Relaxed structures from a DFT study of N on O's site in TiO2 (P42/mnm)

They can include metastable forms and reference structures, such as a clean host or a free molecule. Learned potentials proposed many of the starting structures, and made any amorphous part.

A periodic cell (NO51Ti26, charge -1), relaxed in r2SCAN:
78
Lattice="9.1927 0 -2.9531 0 4.5963 -8.8593 4.5963 9.1927 0" pbc="T T T"
Ti 11.505 11.499 -10.367
O 8.271 5.487 -10.324
Ti 6.897 6.888 -10.336
O 10.096 8.314 -10.32
O 8.29 10.095 -10.34
O 10.095 12.889 -10.333
Ti 4.601 4.586 -8.859
Ti 9.179 4.601 -8.854
Ti 0.056 4.655 -8.86
N 1.399 5.997 -8.861
O 5.99 6.001 -8.858
O 3.213 7.811 -8.859
O 7.794 7.798 -8.863
Ti 4.599 9.197 -8.867
Ti 9.196 9.212 -8.857
O 5.998 10.592 -8.86
O 10.586 10.594 -8.854
O 7.79 12.405 -8.86
O 12.389 12.388 -8.859
O 10.583 5.991 -8.847
O 0.884 3.679 -7.369
O 5.502 3.698 -7.389
O 3.717 5.502 -7.371
O 8.286 5.498 -7.384
Ti 2.28 6.857 -7.428
Ti 6.898 6.903 -7.382
O 5.498 8.297 -7.386
O 10.088 8.296 -7.382
O 3.7 10.095 -7.383
O 8.289 10.098 -7.379
O 12.894 10.097 -7.381
Ti 6.871 11.498 -7.362
Ti 11.503 11.484 -7.393
O 3.204 3.204 -5.911
O 7.798 3.198 -5.91
Ti 4.599 4.592 -5.906
Ti 9.209 4.611 -5.897
O 6 5.999 -5.906
O 10.586 5.994 -5.91
O 3.213 7.813 -5.868
O 7.797 7.796 -5.908
Ti 4.579 9.172 -5.906
Ti 9.186 9.197 -5.911
O 5.998 10.593 -5.906
O 10.586 10.594 -5.908
Ti 2.303 6.902 -4.452
Ti 2.291 2.305 -4.41
Ti 6.907 2.292 -4.442
O 0.893 3.696 -4.433
O 5.512 3.701 -4.435
O 10.095 3.712 -4.442
O 3.705 5.501 -4.435
O 8.291 5.497 -4.426
Ti 6.895 6.88 -4.42
Ti 11.499 6.911 -4.435
O 5.505 8.297 -4.43
O 10.094 8.293 -4.438
O 8.294 10.091 -4.43
O 12.874 10.082 -4.447
O 1.398 1.395 -2.965
O 5.996 1.399 -2.958
O 3.216 3.212 -2.993
O 7.808 3.19 -2.954
Ti 4.581 4.573 -2.96
O 6 5.997 -2.955
O 10.586 5.989 -2.955
O 3.201 7.792 -2.957
O 7.801 7.796 -2.953
O 12.372 7.777 -2.958
Ti 4.61 9.186 -2.952
Ti 9.191 9.197 -2.957
Ti 9.205 4.581 -2.942
O 3.718 0.904 -1.49
O 5.501 3.699 -1.479
O 3.701 5.496 -1.484
Ti 6.893 6.894 -1.471
O 5.486 8.274 -1.488
Ti 2.285 2.273 -1.429

A periodic cell (NO51Ti26, charge +1), relaxed in r2SCAN:
78
Lattice="9.1927 0 -2.9531 0 4.5963 -8.8593 4.5963 9.1927 0" pbc="T T T"
O 10.013 7.585 -10.964
Ti 6.896 6.962 -10.352
O 8.239 5.496 -10.304
O 8.373 10.003 -10.345
Ti 11.523 11.459 -10.323
O 10.103 12.875 -10.343
Ti 9.203 4.679 -8.855
O 5.98 6.009 -8.852
O 3.305 7.787 -8.867
O 7.804 7.814 -8.86
O 10.598 10.531 -8.873
O 6.031 10.6 -8.861
O 7.85 12.337 -8.852
O 12.397 12.369 -8.861
Ti 4.715 4.537 -8.841
O 10.632 5.996 -8.838
Ti 4.653 9.175 -8.841
N 1.157 6.388 -8.722
Ti 9.053 9.323 -8.677
O 5.523 3.674 -7.372
O 0.915 3.752 -7.412
O 3.714 5.424 -7.406
O 8.292 5.511 -7.415
Ti 6.905 6.874 -7.378
Ti 11.443 6.919 -7.361
O 5.516 8.304 -7.351
O 10.053 8.31 -7.383
O 3.734 10.105 -7.385
O 12.919 10.104 -7.352
Ti 11.537 11.463 -7.389
Ti 6.827 11.604 -7.385
Ti 2.546 6.856 -7.344
O 8.25 10.113 -7.307
O 3.197 3.209 -5.898
O 7.774 3.189 -5.912
Ti 9.21 4.542 -5.923
Ti 4.619 4.559 -5.86
O 5.999 5.987 -5.911
O 10.578 6.028 -5.911
O 7.802 7.777 -5.888
O 3.162 7.884 -5.876
Ti 4.621 9.236 -5.894
O 5.985 10.623 -5.899
O 10.573 10.571 -5.917
Ti 9.236 9.149 -5.798
O 10.114 3.731 -4.527
O 12.851 10.077 -4.454
Ti 2.297 2.305 -4.428
Ti 6.853 2.276 -4.437
O 0.895 3.7 -4.448
O 5.468 3.691 -4.423
O 3.718 5.527 -4.441
O 8.286 5.472 -4.443
Ti 6.879 6.912 -4.438
Ti 11.52 6.87 -4.406
O 5.504 8.288 -4.424
O 10.086 8.278 -4.382
O 8.289 10.086 -4.41
O 3.2 3.232 -2.956
O 7.701 3.218 -3.003
Ti 9.167 4.619 -3.038
Ti 9.128 0.079 -2.943
O 1.412 1.402 -2.948
O 5.966 1.399 -2.934
Ti 4.571 4.652 -2.941
O 10.617 5.916 -2.927
O 6 6.008 -2.926
O 3.211 7.79 -2.924
O 7.81 7.773 -2.949
O 12.368 7.802 -2.943
Ti 4.617 9.178 -2.937
Ti 9.169 9.22 -2.895
Ti 2.348 2.3 -1.488
O 5.51 3.723 -1.484
O 3.707 5.511 -1.457
Ti 6.918 6.914 -1.471
O 3.64 0.862 -1.428
O 5.56 8.38 -1.408

A periodic cell (NO51Ti26, charge +3), relaxed in r2SCAN:
78
Lattice="9.1927 0 -2.9531 0 4.5963 -8.8593 4.5963 9.1927 0" pbc="T T T"
N 9.866 6.569 -11.04
O 9.929 7.916 -10.566
O 8.762 5.872 -10.456
Ti 6.814 7.055 -10.364
O 10.07 12.843 -10.35
O 8.345 10.064 -10.332
Ti 11.446 11.421 -10.273
Ti 4.673 4.604 -8.87
O 6.078 5.938 -8.922
O 3.139 7.72 -8.862
O 7.756 7.823 -8.855
O 10.61 10.512 -8.867
O 5.991 10.582 -8.876
O 7.831 12.354 -8.868
O 12.388 12.414 -8.907
Ti 9.348 4.557 -8.781
Ti 4.608 9.222 -8.832
Ti 9.08 9.226 -8.741
O 0.919 3.74 -7.438
O 5.512 3.673 -7.391
O 3.709 5.441 -7.417
O 8.328 5.479 -7.427
Ti 6.942 6.815 -7.392
O 5.452 8.249 -7.391
O 10.067 8.27 -7.385
O 3.703 10.083 -7.389
O 8.29 10.086 -7.368
O 12.922 10.119 -7.379
Ti 6.896 11.548 -7.439
Ti 11.529 11.513 -7.384
Ti 2.501 6.853 -7.269
Ti 11.499 6.933 -7.332
O 3.187 3.192 -5.925
O 7.786 3.19 -5.914
Ti 4.625 4.517 -5.883
Ti 9.178 4.535 -5.894
O 6.007 5.977 -5.928
O 10.592 5.978 -5.899
O 7.787 7.784 -5.924
Ti 9.271 9.149 -5.851
Ti 4.643 9.181 -5.937
O 5.999 10.582 -5.938
O 10.602 10.567 -5.92
O 1.514 5.921 -5.783
O 3.165 7.864 -5.845
Ti 2.324 2.18 -4.498
O 10.08 3.677 -4.456
O 8.289 5.5 -4.481
Ti 11.449 6.816 -4.455
Ti 6.861 6.946 -4.487
O 8.321 0.915 -4.417
Ti 6.866 2.254 -4.411
O 0.915 3.656 -4.425
O 5.466 3.668 -4.429
O 3.756 5.53 -4.441
O 5.496 8.296 -4.423
O 10.086 8.262 -4.407
O 8.317 10.083 -4.431
O 1.432 1.409 -2.95
O 3.218 3.228 -3.005
O 7.688 3.279 -3.007
Ti 4.615 4.724 -2.986
Ti 9.11 4.678 -3.026
O 7.802 7.781 -2.967
Ti 4.579 9.262 -2.978
O 6.052 1.347 -2.916
O 10.594 5.927 -2.935
O 6.021 5.997 -2.938
O 3.213 7.797 -2.894
O 12.35 7.789 -2.935
Ti 9.183 9.179 -2.904
Ti 2.409 2.453 -1.625
O 3.67 0.89 -1.456
O 5.454 3.693 -1.478
O 3.679 5.479 -1.465
Ti 6.944 6.914 -1.502
O 5.558 8.349 -1.447
Ti 4.483 8.989 -0.085

A periodic cell (NO51Ti26, atomic moments summing to 0.7 μB), relaxed in r2SCAN:
78
Lattice="9.1927 0 -2.9531 0 4.5963 -8.8593 4.5963 9.1927 0" pbc="T T T"
O 8.286 5.496 -10.34
Ti 6.888 6.903 -10.339
O 10.097 8.275 -10.344
O 8.299 10.089 -10.333
Ti 11.49 11.474 -10.328
O 10.091 12.894 -10.338
Ti 4.629 4.584 -8.859
Ti 9.202 4.628 -8.85
N 1.39 5.987 -8.861
O 5.996 6 -8.858
O 3.219 7.819 -8.855
O 7.799 7.794 -8.861
Ti 4.621 9.231 -8.86
Ti 9.191 9.188 -8.851
O 6.002 10.601 -8.862
O 10.592 10.583 -8.852
O 7.804 12.395 -8.862
O 12.39 12.395 -8.862
O 10.598 6.003 -8.84
O 0.898 3.696 -7.382
O 5.503 3.706 -7.384
O 3.685 5.508 -7.398
O 8.293 5.495 -7.375
Ti 2.361 6.916 -7.362
Ti 6.894 6.907 -7.379
Ti 11.494 6.904 -7.373
O 5.504 8.302 -7.382
O 10.091 8.295 -7.376
O 3.704 10.098 -7.376
O 8.294 10.092 -7.388
O 12.904 10.107 -7.376
Ti 6.9 11.52 -7.369
Ti 11.518 11.485 -7.39
O 3.206 3.209 -5.92
O 7.799 3.196 -5.905
Ti 4.606 4.585 -5.897
Ti 9.189 4.595 -5.897
O 5.994 6.006 -5.909
O 10.592 5.985 -5.903
O 3.219 7.824 -5.855
O 7.798 7.796 -5.907
Ti 4.612 9.194 -5.899
Ti 9.186 9.211 -5.908
O 6.006 10.6 -5.914
O 10.592 10.596 -5.908
Ti 2.278 2.302 -4.417
Ti 6.9 2.288 -4.432
O 0.896 3.697 -4.435
O 5.507 3.71 -4.443
O 10.099 3.68 -4.42
O 3.713 5.511 -4.436
O 8.295 5.493 -4.432
Ti 6.903 6.883 -4.43
Ti 11.478 6.897 -4.436
O 5.51 8.302 -4.422
O 10.087 8.295 -4.426
O 8.296 10.096 -4.43
O 12.885 10.092 -4.425
O 1.407 1.406 -2.965
O 5.987 1.407 -2.951
O 3.222 3.226 -3.008
O 7.792 3.197 -2.954
Ti 4.601 4.612 -2.957
O 6.007 6.002 -2.953
O 7.802 7.799 -2.954
O 12.361 7.761 -2.952
Ti 9.189 9.193 -2.962
Ti 9.205 4.586 -2.941
O 10.584 5.983 -2.948
O 3.199 7.799 -2.938
Ti 4.625 9.198 -2.948
Ti 13.745 9.155 -2.948
O 3.686 0.912 -1.466
Ti 2.368 2.346 -1.482
O 5.5 3.706 -1.477
O 3.703 5.498 -1.481
Ti 6.913 6.902 -1.474
O 5.5 8.29 -1.473

A periodic cell (NO51Ti26, charge +2, atomic moments summing to 0.8 μB), relaxed in r2SCAN:
78
Lattice="9.1927 0 -2.9531 0 4.5963 -8.8593 4.5963 9.1927 0" pbc="T T T"
O 10.035 7.613 -10.873
O 8.226 5.472 -10.293
Ti 6.875 6.978 -10.349
O 8.363 10.008 -10.342
Ti 11.489 11.421 -10.294
O 10.095 12.873 -10.345
Ti 9.269 4.714 -8.872
O 3.29 7.782 -8.897
O 7.806 7.805 -8.863
O 10.593 10.518 -8.867
O 6.028 10.609 -8.856
O 7.85 12.348 -8.861
O 12.388 12.347 -8.868
Ti 4.724 4.562 -8.847
O 5.985 6.008 -8.85
O 10.649 6 -8.831
Ti 4.697 9.226 -8.84
Ti 9.033 9.325 -8.682
N 1.102 6.445 -8.516
O 5.522 3.669 -7.372
O 0.925 3.779 -7.43
O 3.728 5.425 -7.393
O 8.3 5.5 -7.405
Ti 2.666 6.924 -7.361
Ti 6.925 6.856 -7.375
Ti 11.434 6.944 -7.365
O 5.485 8.284 -7.354
O 10.046 8.302 -7.382
O 3.716 10.088 -7.39
Ti 11.555 11.496 -7.397
Ti 6.864 11.637 -7.402
O 8.248 10.121 -7.31
O 12.928 10.112 -7.345
O 3.194 3.208 -5.894
O 7.778 3.191 -5.904
Ti 4.623 4.542 -5.854
Ti 9.199 4.511 -5.95
O 6.001 5.989 -5.91
O 10.58 6.004 -5.906
O 7.795 7.785 -5.898
Ti 4.627 9.237 -5.895
O 5.98 10.628 -5.925
O 10.579 10.568 -5.903
O 3.171 7.9 -5.826
Ti 9.256 9.162 -5.8
Ti 2.276 2.238 -4.471
O 10.103 3.706 -4.493
O 8.273 5.481 -4.454
Ti 6.873 6.939 -4.471
Ti 6.826 2.274 -4.43
O 0.893 3.686 -4.447
O 5.482 3.696 -4.41
O 3.723 5.524 -4.44
Ti 11.454 6.819 -4.424
O 5.509 8.303 -4.42
O 10.082 8.271 -4.385
O 8.281 10.081 -4.417
O 12.866 10.09 -4.441
Ti 9.097 4.651 -3.055
O 3.213 3.22 -2.969
O 7.723 3.206 -2.987
O 7.806 7.778 -2.951
O 1.424 1.414 -2.934
O 5.968 1.396 -2.939
Ti 4.599 4.721 -2.949
O 10.599 5.908 -2.932
O 6 6.019 -2.926
O 3.204 7.791 -2.915
O 12.356 7.781 -2.944
Ti 4.581 9.178 -2.935
Ti 9.158 9.222 -2.879
Ti 13.589 9.17 -2.941
Ti 2.386 2.4 -1.588
O 5.509 3.726 -1.484
O 3.7 5.504 -1.455
Ti 6.893 6.981 -1.489
O 3.647 0.876 -1.428
O 5.541 8.373 -1.406

A periodic cell (NO51Ti26, charge +5), relaxed in r2SCAN:
78
Lattice="9.1927 0 -2.9531 0 4.5963 -8.8593 4.5963 9.1927 0" pbc="T T T"
N 9.82 6.648 -10.692
O 8.721 6.022 -10.643
O 9.846 7.892 -10.407
O 10.08 12.834 -10.364
Ti 6.727 7.113 -10.343
O 8.329 10.078 -10.33
Ti 11.439 11.395 -10.263
Ti 4.73 4.571 -8.895
O 6.096 5.929 -8.927
O 7.734 7.84 -8.858
O 10.59 10.517 -8.856
O 5.983 10.603 -8.868
O 7.826 12.372 -8.885
O 12.412 12.394 -8.916
O 3.067 7.714 -8.836
Ti 4.615 9.289 -8.834
Ti 9.377 4.463 -8.726
Ti 9.031 9.286 -8.713
O 0.91 3.81 -7.466
O 8.361 5.454 -7.454
O 5.529 3.648 -7.396
O 3.784 5.427 -7.414
Ti 6.965 6.806 -7.399
O 5.438 8.239 -7.41
O 10.046 8.274 -7.423
O 3.691 10.074 -7.381
O 12.929 10.122 -7.396
Ti 11.531 11.475 -7.381
Ti 6.923 11.607 -7.441
Ti 11.48 6.935 -7.307
O 8.273 10.119 -7.329
Ti 2.711 6.843 -7.239
Ti 4.692 9.205 -5.962
O 5.99 10.621 -5.956
O 3.183 3.212 -5.927
O 7.784 3.187 -5.911
Ti 4.694 4.479 -5.872
Ti 9.154 4.5 -5.886
O 1.52 5.926 -5.879
O 6.027 5.969 -5.933
O 10.59 5.959 -5.924
O 7.792 7.785 -5.939
O 10.631 10.541 -5.907
O 3.219 7.854 -5.832
Ti 9.294 9.114 -5.849
Ti 2.369 2.15 -4.515
O 3.748 5.533 -4.476
O 8.298 5.53 -4.499
Ti 6.835 6.981 -4.496
O 8.388 0.923 -4.381
Ti 6.872 2.226 -4.391
O 0.927 3.625 -4.395
O 10.039 3.646 -4.405
O 5.472 3.654 -4.41
Ti 11.396 6.78 -4.436
O 10.077 8.246 -4.397
O 5.512 8.32 -4.43
O 8.337 10.075 -4.44
Ti 9.043 4.711 -3.072
O 3.212 3.244 -3.033
O 7.665 3.319 -2.997
Ti 4.581 4.764 -3.011
O 6.03 5.984 -2.962
O 7.803 7.79 -2.973
Ti 4.571 9.28 -3.004
O 6.07 1.348 -2.906
O 1.455 1.404 -2.944
O 10.573 5.895 -2.925
O 12.324 7.736 -2.947
O 3.17 7.807 -2.916
Ti 9.169 9.182 -2.896
Ti 2.434 2.458 -1.655
O 5.379 3.699 -1.476
O 3.66 5.487 -1.472
Ti 6.965 6.889 -1.529
O 5.526 8.278 -1.508
O 3.694 0.907 -1.449
Ti 4.489 8.858 -0.148

A periodic cell (NO51Ti26, charge +4, atomic moments summing to 0.8 μB), relaxed in r2SCAN:
78
Lattice="9.1927 0 -2.9531 0 4.5963 -8.8593 4.5963 9.1927 0" pbc="T T T"
N 9.801 6.629 -10.935
O 8.72 5.924 -10.54
O 9.877 7.895 -10.479
Ti 6.774 7.079 -10.355
O 10.073 12.842 -10.353
O 8.335 10.075 -10.33
Ti 11.44 11.406 -10.263
Ti 4.698 4.594 -8.884
O 6.083 5.935 -8.92
O 7.734 7.835 -8.85
O 10.601 10.513 -8.862
O 5.99 10.591 -8.87
O 7.83 12.367 -8.877
O 12.397 12.406 -8.913
Ti 9.363 4.537 -8.764
O 3.102 7.721 -8.847
Ti 4.62 9.263 -8.835
Ti 9.055 9.241 -8.736
O 5.521 3.665 -7.398
O 0.918 3.762 -7.446
O 3.737 5.444 -7.414
O 8.343 5.474 -7.434
Ti 6.95 6.811 -7.394
O 5.445 8.247 -7.398
O 10.062 8.27 -7.401
O 3.699 10.079 -7.384
O 8.288 10.097 -7.354
O 12.926 10.118 -7.386
Ti 11.532 11.494 -7.386
Ti 6.925 11.582 -7.438
Ti 2.611 6.861 -7.258
Ti 11.477 6.916 -7.326
Ti 4.675 9.2 -5.951
O 3.189 3.201 -5.924
O 7.787 3.187 -5.915
Ti 4.668 4.492 -5.877
Ti 9.162 4.511 -5.889
O 6.019 5.974 -5.926
O 10.595 5.965 -5.91
O 7.792 7.785 -5.928
O 6.001 10.598 -5.948
O 10.621 10.555 -5.915
O 1.524 5.931 -5.831
O 3.199 7.851 -5.846
Ti 9.289 9.135 -5.849
Ti 2.343 2.161 -4.503
O 3.76 5.53 -4.457
O 8.297 5.512 -4.485
Ti 6.851 6.967 -4.49
O 8.363 0.924 -4.397
Ti 6.876 2.234 -4.398
O 0.917 3.65 -4.424
O 5.47 3.664 -4.42
O 10.062 3.658 -4.43
Ti 11.425 6.8 -4.442
O 5.507 8.307 -4.425
O 10.082 8.253 -4.401
O 8.326 10.08 -4.435
O 3.215 3.238 -3.018
O 7.672 3.299 -3.005
Ti 4.601 4.746 -2.995
Ti 9.084 4.692 -3.045
O 7.803 7.787 -2.969
Ti 4.564 9.254 -2.992
O 6.058 1.348 -2.916
O 1.444 1.411 -2.946
O 10.582 5.911 -2.929
O 6.027 5.991 -2.948
O 3.193 7.799 -2.901
O 12.334 7.759 -2.939
Ti 9.175 9.182 -2.898
Ti 2.425 2.455 -1.64
O 3.681 0.901 -1.455
O 5.421 3.692 -1.476
O 3.67 5.482 -1.467
Ti 6.956 6.901 -1.514
O 5.538 8.315 -1.466
Ti 4.476 8.915 -0.1

A periodic cell (NO51Ti26, charge +5), relaxed in r2SCAN:
78
Lattice="9.1927 0 -2.9531 0 4.5963 -8.8593 4.5963 9.1927 0" pbc="T T T"
Ti 13.667 13.539 -11.758
O 8.36 5.532 -10.4
Ti 6.885 6.859 -10.344
O 10.055 8.208 -10.347
O 8.311 10.098 -10.297
O 10.098 12.855 -10.34
Ti 11.454 11.438 -10.221
Ti 9.218 4.657 -8.899
O 6.007 5.976 -8.865
O 7.76 7.805 -8.873
Ti 4.665 9.248 -8.876
O 6.01 10.601 -8.868
O 7.817 12.393 -8.872
O 12.381 12.377 -8.867
Ti 4.703 4.528 -8.824
O 10.623 6.016 -8.85
O 3.128 7.817 -8.795
Ti 9.202 9.092 -8.804
O 10.598 10.543 -8.821
Ti 6.976 11.462 -7.455
O 0.937 3.744 -7.433
O 3.66 5.53 -7.428
O 8.284 5.51 -7.43
Ti 6.83 6.969 -7.396
O 5.473 8.306 -7.37
O 3.704 10.105 -7.385
O 8.311 10.097 -7.377
O 5.475 3.695 -7.344
Ti 11.419 6.87 -7.279
O 10.069 8.261 -7.344
O 12.934 10.102 -7.338
Ti 11.507 11.445 -7.348
Ti 2.437 7.055 -7.162
Ti 9.053 4.612 -6.022
O 7.733 3.237 -5.918
O 3.187 3.252 -5.924
Ti 4.567 4.74 -5.941
O 10.588 5.904 -5.872
O 6.008 6.014 -5.899
O 7.798 7.795 -5.922
Ti 4.647 9.348 -5.926
Ti 9.171 9.256 -5.854
O 6.015 10.638 -5.922
O 10.641 10.558 -5.851
O 3.22 7.86 -5.804
Ti 2.328 2.446 -4.544
O 9.931 3.338 -4.492
O 0.873 3.711 -4.457
Ti 7.019 6.873 -4.471
Ti 6.748 2.478 -4.413
O 5.452 3.753 -4.447
O 8.35 5.469 -4.432
O 3.701 5.56 -4.422
Ti 11.379 6.768 -4.369
O 10.056 8.245 -4.437
O 5.552 8.323 -4.429
O 8.267 10.106 -4.394
O 8.719 1.286 -4.337
O 3.223 3.292 -3.057
Ti 4.595 8.98 -3.057
O 6.064 1.348 -2.999
Ti 4.647 4.753 -2.951
O 7.822 7.792 -2.954
O 12.317 7.782 -2.959
Ti 9.266 9.152 -2.986
O 7.688 3.284 -2.921
O 10.584 5.892 -2.944
O 6.028 6.024 -2.947
O 3.162 7.805 -2.893
O 1.274 1.524 -2.783
Ti 9.091 4.615 -2.827
O 3.731 0.873 -1.469
N 0.763 1.943 -1.52
Ti 2.822 2.412 -1.53
O 5.369 3.621 -1.478
O 3.699 5.518 -1.459
Ti 6.931 6.974 -1.509
O 5.505 8.337 -1.451

A periodic cell (NO51Ti26, charge +5), relaxed in r2SCAN:
78
Lattice="9.1927 0 -2.9531 0 4.5963 -8.8593 4.5963 9.1927 0" pbc="T T T"
Ti 13.534 13.664 -11.73
O 8.298 5.488 -10.351
O 10.091 8.208 -10.364
Ti 6.841 6.894 -10.314
O 8.273 10.045 -10.293
O 10.072 12.949 -10.331
Ti 11.431 11.422 -10.242
O 5.909 6.037 -8.87
O 7.806 7.747 -8.86
O 5.902 10.745 -8.914
O 12.384 12.37 -8.86
Ti 4.652 4.569 -8.781
Ti 9.306 4.557 -8.827
O 10.614 5.998 -8.801
Ti 9.233 9.06 -8.838
Ti 4.683 9.29 -8.801
O 10.573 10.568 -8.824
O 7.878 12.343 -8.839
O 3.292 7.706 -8.713
O 5.504 3.74 -7.369
O 0.96 3.789 -7.422
O 3.611 5.46 -7.386
O 8.256 5.469 -7.409
Ti 6.901 6.9 -7.379
O 10.111 8.281 -7.352
O 5.539 8.363 -7.373
O 8.256 10.049 -7.409
O 3.678 10.078 -7.357
Ti 6.93 11.532 -7.416
Ti 11.478 11.545 -7.379
Ti 11.469 6.837 -7.264
O 12.908 10.13 -7.333
Ti 2.428 7.013 -7.154
Ti 9.156 9.246 -5.953
O 3.221 3.184 -5.9
O 7.768 3.174 -5.881
Ti 9.018 4.603 -5.931
Ti 4.567 4.69 -5.877
O 5.949 6.047 -5.913
O 10.526 5.978 -5.89
O 7.786 7.776 -5.903
Ti 4.695 9.268 -5.902
O 5.99 10.641 -5.918
O 10.564 10.598 -5.897
O 3.237 7.828 -5.806
Ti 2.382 2.296 -4.49
Ti 6.859 6.966 -4.453
Ti 6.83 2.254 -4.413
O 0.887 3.66 -4.38
O 10.045 3.721 -4.411
O 5.555 3.775 -4.439
O 3.708 5.519 -4.404
O 8.211 5.466 -4.406
Ti 11.342 6.764 -4.363
O 10.101 8.266 -4.436
O 5.5 8.358 -4.384
O 8.264 10.05 -4.445
O 12.874 10.07 -4.373
O 3.371 3.197 -3.13
Ti 4.759 4.653 -2.977
O 12.413 7.661 -2.976
O 7.84 7.752 -2.97
Ti 9.246 9.112 -3.03
Ti 4.407 9.179 -2.993
O 5.907 1.421 -2.929
O 7.762 3.173 -2.945
Ti 9.052 4.555 -2.936
O 10.505 5.99 -2.894
O 5.917 6.146 -2.863
O 1.51 1.348 -2.762
O 3.249 7.711 -2.84
O 3.342 0.82 -1.538
N 1.961 0.898 -1.502
Ti 2.549 3.144 -1.504
O 5.538 3.761 -1.454
Ti 7.066 6.862 -1.486
O 3.416 5.109 -1.447
O 5.877 8.778 -1.382
